Relaxed structures: Mg2Hg4Se3Te3

One point defect at a time was put into Mg2Hg4Se3Te3: Mg vacancy (next to 3 Se and 1 Te); Hg vacancy (site 3 of 4). The perfect cell has 36 atoms. Its lattice was held, and the atoms relaxed.

Mg2Hg4Se3Te3 (P1), relaxed in r2SCAN:
36
Lattice="-2.0319 -4.4975 8.7202 -9.6309 -6.7463 0.0046 9.6309 -6.7463 -0.0046" pbc="T T T"
Mg 0.147 -8.996 0.068
Mg -9.484 -6.747 0.072
Mg 0.147 -4.498 0.068
Se -5.183 -8.995 1.114
Se 4.448 -6.747 1.109
Se -5.183 -4.498 1.114
Hg -3.706 -11.244 1.44
Hg 5.925 -8.995 1.435
Hg -3.706 -6.747 1.44
Se 1.159 -13.492 2.46
Se 1.159 -8.994 2.46
Se 1.159 -4.497 2.46
Mg 2.452 -11.243 2.742
Mg -7.179 -8.995 2.747
Mg 2.452 -6.746 2.742
Te -2.468 -11.243 3.99
Te 7.163 -8.994 3.985
Te -2.468 -6.745 3.99
Hg -0.825 -13.491 4.348
Hg -0.825 -8.994 4.348
Hg -0.825 -4.496 4.348
Te 3.434 -11.244 5.371
Te -6.197 -8.995 5.376
Te 3.434 -6.746 5.371
Hg -4.578 -11.244 5.874
Hg 5.053 -8.995 5.87
Hg -4.578 -6.746 5.874
Se -0.047 -13.493 6.962
Se -9.678 -11.244 6.966
Se -0.047 -8.995 6.962
Hg 1.419 -11.244 7.325
Hg -8.212 -8.995 7.33
Hg 1.419 -6.747 7.325
Te -3.487 -15.742 8.447
Te -3.487 -11.244 8.447
Te -3.487 -6.747 8.447

Mg2Hg4Se3Te3 (P1), relaxed in PBEsol:
36
Lattice="-2.0142 -4.4682 8.6628 -9.5608 -6.7024 0.0014 9.5608 -6.7024 -0.0014" pbc="T T T"
Mg 0.148 -8.937 0.069
Mg -9.413 -6.703 0.07
Mg 0.148 -4.469 0.069
Se -5.136 -8.937 1.092
Se 4.425 -6.703 1.091
Se -5.136 -4.469 1.092
Hg -3.691 -11.171 1.423
Hg 5.87 -8.937 1.422
Hg -3.691 -6.703 1.423
Se 1.138 -13.404 2.467
Se 1.138 -8.935 2.467
Se 1.138 -4.467 2.467
Mg 2.442 -11.17 2.737
Mg -7.119 -8.936 2.739
Mg 2.442 -6.702 2.737
Te -2.452 -11.17 3.948
Te 7.109 -8.936 3.947
Te -2.452 -6.701 3.948
Hg -0.822 -13.404 4.329
Hg -0.822 -8.935 4.329
Hg -0.822 -4.467 4.329
Te 3.421 -11.171 5.359
Te -6.139 -8.936 5.36
Te 3.421 -6.702 5.359
Hg -4.524 -11.171 5.818
Hg 5.037 -8.937 5.817
Hg -4.524 -6.702 5.818
Se -0.032 -13.405 6.899
Se -9.593 -11.171 6.9
Se -0.032 -8.937 6.899
Hg 1.4 -11.171 7.284
Hg -8.161 -8.937 7.286
Hg 1.4 -6.703 7.284
Te -3.474 -15.64 8.385
Te -3.474 -11.171 8.385
Te -3.474 -6.703 8.385

Mg2Hg4Se3Te3 (P1), relaxed in r2SCAN+rVV10:
36
Lattice="-2.0215 -4.4755 8.6755 -9.5609 -6.7133 0.0095 9.5609 -6.7133 -0.0095" pbc="T T T"
Mg 0.144 -8.952 0.064
Mg -9.417 -6.714 0.074
Mg 0.144 -4.476 0.064
Se -5.146 -8.952 1.106
Se 4.415 -6.714 1.096
Se -5.146 -4.476 1.106
Hg -3.691 -11.19 1.443
Hg 5.87 -8.952 1.434
Hg -3.691 -6.714 1.443
Se 1.153 -13.426 2.445
Se 1.153 -8.95 2.445
Se 1.153 -4.475 2.445
Mg 2.432 -11.188 2.726
Mg -7.128 -8.951 2.736
Mg 2.432 -6.713 2.726
Te -2.451 -11.187 3.973
Te 7.11 -8.95 3.964
Te -2.451 -6.712 3.973
Hg -0.813 -13.425 4.32
Hg -0.813 -8.949 4.32
Hg -0.813 -4.474 4.32
Te 3.409 -11.189 5.338
Te -6.152 -8.951 5.348
Te 3.409 -6.713 5.338
Hg 5.016 -8.951 5.844
Hg -4.545 -11.189 5.853
Hg -4.545 -6.713 5.853
Se -0.051 -13.427 6.92
Se -9.612 -11.189 6.929
Se -0.051 -8.952 6.92
Hg 1.404 -11.189 7.28
Hg -8.156 -8.952 7.29
Hg 1.404 -6.714 7.28
Te -3.471 -15.665 8.415
Te -3.471 -11.19 8.415
Te -3.471 -6.714 8.415

A neutral Mg vacancy (next to 3 Se and 1 Te) in Mg2Hg4Se3Te3 (P1), 36-atom cell, relaxed in r2SCAN:
35
Lattice="-2.0319 -4.4975 8.7202 -9.6309 -6.7463 0.0046 9.6309 -6.7463 -0.0046" pbc="T T T"
Mg 0.143 -4.494 0.05
Mg 0.191 -9.006 0.127
Mg -9.449 -6.741 0.149
Se -5.168 -8.984 1.131
Se 4.478 -6.77 1.112
Se -5.372 -4.494 1.266
Hg 5.886 -9.181 1.38
Hg -3.786 -6.589 1.394
Hg -3.705 -11.243 1.457
Se 1.22 -8.972 2.476
Se -8.42 -6.781 2.5
Se 1.082 -4.494 2.478
Mg -7.22 -9.024 2.746
Mg 2.406 -6.722 2.714
Te -2.41 -11.245 3.999
Te 7.108 -8.953 3.986
Te -2.527 -6.781 3.991
Hg -0.652 -13.53 4.321
Hg -0.66 -8.947 4.282
Hg -0.92 -4.497 4.403
Te 3.304 -11.223 5.078
Te -6.175 -8.998 5.406
Te 3.445 -6.744 5.381
Hg -4.512 -11.253 5.859
Hg 4.97 -9.127 5.871
Hg -4.688 -6.585 5.852
Se -0.028 -9.02 6.945
Se -0.018 -13.484 6.964
Se -9.666 -11.227 6.982
Hg 1.625 -11.257 7.289
Hg 1.403 -6.755 7.349
Hg -8.126 -8.972 7.444
Te -3.499 -15.749 8.425
Te -3.52 -6.728 8.407
Te -3.506 -11.258 8.465

A neutral Mg vacancy (next to 3 Se and 1 Te) in Mg2Hg4Se3Te3 (P1), 36-atom cell, relaxed in PBEsol:
35
Lattice="-2.0142 -4.4682 8.6628 -9.5608 -6.7024 0.0014 9.5608 -6.7024 -0.0014" pbc="T T T"
Mg 0.14 -4.46 0.044
Mg 0.204 -8.959 0.146
Mg -9.367 -6.698 0.17
Se -5.118 -8.925 1.114
Se 4.45 -6.727 1.07
Se -5.348 -4.465 1.281
Hg -3.674 -11.179 1.441
Hg 5.826 -9.104 1.379
Hg -3.762 -6.55 1.399
Se 1.236 -13.372 2.523
Se 1.245 -8.982 2.498
Se 1.067 -4.463 2.481
Mg -7.168 -8.944 2.742
Mg 2.387 -6.699 2.695
Te -2.401 -11.169 3.966
Te 7.058 -8.895 3.954
Te -2.507 -6.732 3.964
Hg -0.679 -8.887 4.241
Hg -0.678 -13.438 4.282
Hg -0.909 -4.466 4.372
Te 3.285 -11.155 5.007
Te -6.119 -8.938 5.394
Te 3.431 -6.7 5.352
Hg -4.477 -11.18 5.829
Hg 4.932 -9.067 5.812
Hg -4.651 -6.545 5.807
Se -0.006 -13.401 6.901
Se -9.579 -11.152 6.921
Se -0.011 -8.96 6.876
Hg 1.594 -11.186 7.202
Hg 1.398 -6.71 7.303
Hg -8.072 -8.915 7.41
Te -3.482 -15.653 8.351
Te -3.484 -11.194 8.419
Te -3.508 -6.675 8.352

A neutral Mg vacancy (next to 3 Se and 1 Te) in Mg2Hg4Se3Te3 (P1), 36-atom cell, relaxed in r2SCAN+rVV10:
35
Lattice="-2.0215 -4.4755 8.6755 -9.5609 -6.7133 0.0095 9.5609 -6.7133 -0.0095" pbc="T T T"
Mg 0.137 -4.47 0.045
Mg 0.193 -8.97 0.131
Mg -9.375 -6.703 0.164
Se -5.129 -8.939 1.129
Se 4.45 -6.74 1.091
Se -5.376 -4.473 1.293
Hg 5.826 -9.149 1.375
Hg -3.779 -6.548 1.401
Hg -3.682 -11.19 1.457
Se 1.237 -13.419 2.491
Se 1.245 -8.97 2.466
Se 1.072 -4.47 2.467
Mg -7.169 -8.969 2.743
Mg 2.386 -6.698 2.69
Te -2.387 -11.188 3.98
Te 7.056 -8.896 3.96
Te -2.512 -6.757 3.977
Hg -0.634 -13.46 4.296
Hg -0.64 -8.902 4.253
Hg -0.923 -4.474 4.372
Te 3.258 -11.171 4.996
Te 3.418 -6.71 5.344
Te -6.128 -8.955 5.391
Hg -4.473 -11.202 5.84
Hg 4.916 -9.098 5.827
Hg -4.669 -6.535 5.828
Se -0.018 -13.417 6.927
Se -9.602 -11.17 6.945
Se -0.027 -8.98 6.905
Hg 1.623 -11.202 7.231
Hg 1.39 -6.72 7.306
Hg -8.068 -8.933 7.418
Te -3.485 -15.675 8.373
Te -3.493 -11.208 8.443
Te -3.509 -6.688 8.371

A neutral Hg vacancy (site 3 of 4) in Mg2Hg4Se3Te3 (P1), 36-atom cell, relaxed in r2SCAN:
35
Lattice="-2.0319 -4.4975 8.7202 -9.6309 -6.7463 0.0046 9.6309 -6.7463 -0.0046" pbc="T T T"
Mg 0.169 -9.027 0.117
Mg -9.426 -6.733 0.074
Mg 0.127 -4.495 0.073
Se -5.157 -9.032 1.139
Se 4.435 -6.743 1.127
Se -5.152 -4.466 1.134
Hg -3.723 -6.748 1.373
Hg 5.949 -8.974 1.546
Hg -3.631 -11.263 1.551
Se 1.114 -13.485 2.428
Se 1.122 -9.019 2.528
Se 1.115 -4.476 2.476
Mg 2.411 -11.314 2.726
Mg -7.242 -8.926 2.715
Mg 2.407 -6.742 2.756
Te -2.327 -11.555 4.022
Te 7.335 -8.657 3.988
Te -2.461 -6.734 3.969
Hg -0.932 -9.119 4.381
Hg -0.911 -4.353 4.381
Te 3.434 -11.213 5.4
Te -6.201 -9.003 5.383
Te 3.439 -6.758 5.39
Hg -4.501 -11.232 5.729
Hg 5.198 -9.01 5.709
Hg -4.58 -6.739 5.843
Se -0.163 -13.499 6.907
Se -9.62 -11.223 6.936
Se -0.045 -9.027 6.972
Hg 1.343 -11.385 7.355
Hg -8.278 -8.855 7.365
Hg 1.422 -6.777 7.356
Te -3.516 -15.755 8.397
Te -3.498 -11.264 8.396
Te -3.505 -6.728 8.436

A neutral Hg vacancy (site 3 of 4) in Mg2Hg4Se3Te3 (P1), 36-atom cell, relaxed in PBEsol:
35
Lattice="-2.0142 -4.4682 8.6628 -9.5608 -6.7024 0.0014 9.5608 -6.7024 -0.0014" pbc="T T T"
Mg 0.186 -8.974 0.103
Mg -9.353 -6.685 0.079
Mg 0.121 -4.469 0.069
Se -5.107 -8.971 1.126
Se 4.41 -6.7 1.102
Se -5.098 -4.438 1.115
Hg -3.683 -6.703 1.383
Hg -3.61 -11.198 1.543
Hg 5.909 -8.908 1.544
Se 1.038 -13.394 2.469
Se 1.107 -8.967 2.527
Se 1.092 -4.441 2.478
Mg 2.398 -11.255 2.711
Mg -7.193 -8.854 2.699
Mg 2.392 -6.696 2.743
Te -2.438 -6.694 3.948
Te -2.303 -11.515 3.992
Te 7.292 -8.566 3.964
Hg -0.931 -9.075 4.342
Hg -0.915 -4.315 4.351
Te 3.427 -11.134 5.372
Te -6.141 -8.949 5.353
Te 3.417 -6.715 5.369
Hg -4.462 -11.169 5.687
Hg 5.164 -8.937 5.671
Hg -4.543 -6.696 5.798
Se -0.148 -13.414 6.816
Se -9.538 -11.145 6.879
Se -0.033 -8.968 6.906
Hg 1.334 -11.301 7.294
Hg -8.206 -8.801 7.315
Hg 1.405 -6.729 7.319
Te -3.502 -15.651 8.336
Te -3.478 -11.201 8.331
Te -3.489 -6.679 8.377

A neutral Hg vacancy (site 3 of 4) in Mg2Hg4Se3Te3 (P1), 36-atom cell, relaxed in r2SCAN+rVV10:
35
Lattice="-2.0215 -4.4755 8.6755 -9.5609 -6.7133 0.0095 9.5609 -6.7133 -0.0095" pbc="T T T"
Mg 0.175 -8.987 0.095
Mg -9.362 -6.698 0.094
Mg 0.122 -4.474 0.074
Se -5.124 -8.99 1.146
Se 4.398 -6.709 1.113
Se -5.12 -4.438 1.134
Hg -3.705 -6.712 1.359
Hg -3.608 -11.21 1.56
Hg 5.903 -8.923 1.553
Se 1.063 -13.417 2.457
Se 1.111 -8.975 2.505
Se 1.1 -4.452 2.471
Mg 2.381 -11.262 2.717
Mg -7.204 -8.877 2.716
Mg 2.382 -6.708 2.74
Te -2.444 -6.699 3.943
Te -2.275 -11.54 4.001
Te 7.316 -8.581 3.966
Hg -0.933 -9.079 4.351
Hg -0.909 -4.331 4.376
Te 3.415 -11.149 5.368
Te -6.15 -8.968 5.359
Te 3.415 -6.726 5.359
Hg -4.449 -11.183 5.684
Hg 5.176 -8.961 5.66
Hg -4.548 -6.706 5.813
Se -0.177 -13.434 6.817
Se -9.549 -11.168 6.92
Se -0.05 -8.985 6.93
Hg 1.328 -11.336 7.306
Hg -8.216 -8.8 7.327
Hg 1.41 -6.75 7.32
Te -3.479 -11.213 8.349
Te -3.504 -15.678 8.353
Te -3.491 -6.694 8.398
